Computed properties of Na2MoOF5 (I4mm)

This crystal was built from Cs2MoOF5 (I4mm) by replacing Cs by Na.

Method
Structure relaxed by HSE06 in our DFT code. Also run on that structure: LDA+U+SOC (VASP; U = 3.5 eV on Mo d). Relaxed separately: r2SCAN (our DFT code).

Computing times, on virtual CPUs of a shared AMD EPYC server
Method | k-points | One run
HSE06 (our DFT code) | 5×5×5 | 67 s on 4 CPUs
r2SCAN (our DFT code) | 5×5×5 | 49 s on 1 CPU
LDA+U+SOC (VASP) | 5×5×5 | not given
One run is the wall time to compute the 9-atom cell from scratch, at fixed geometry with those k-points, plus any analysis of its bands, orbitals and charges, which differs between methods.

A machine-learned potential finds that this structure, once disturbed, distorts and gains at least 73 meV per atom. Bulk Na2MoOF5 was computed with parallel spins. At its relaxed geometry under PBEsol, the lower of two antiparallel starts ends within 15 meV per magnetic atom, so the true order is left open.

Structure
The crystal is tetragonal (I4mm). Its primitive cell in extended XYZ format, in Å:
9
Lattice="2.8698 -2.8698 4.7818 -2.8698 2.8698 4.7818 -2.8698 -2.8698 -4.7818" pbc="T T T"
O 0 0 8.797
F 0 0 5.077
F 1.356 -1.356 6.77
F -1.356 -1.356 6.77
F -1.356 1.356 6.77
F -1.514 -1.514 1.988
Mo 0 0 7.115
Na 0 -2.87 0.803
Na -2.87 0 0.803

Properties
Property | Method and value
Band gap (eV) | HSE06 gives 3.58, r2SCAN gives 1.78, LDA+U+SOC gives 2.70
Formation energy (eV/atom) | HSE06 gives −2.612, r2SCAN gives −2.716
Spin moment per atom (μB) | HSE06 gives 0.11, r2SCAN gives 0.11, LDA+U+SOC gives 0.11
Volume per atom (Å³) | HSE06 gives 17.50, r2SCAN gives 15.49

The machine-learned potential PET-OMat-S disagrees on the volume per atom, giving 19.45 Å³. PBEsol+DMFT in the program w2dynamics has no result, as its self-consistent loop didn't settle.

Stability
At 0 K, HSE06 finds it unstable, with imaginary vibration at the zone centre (down to 97i cm⁻¹).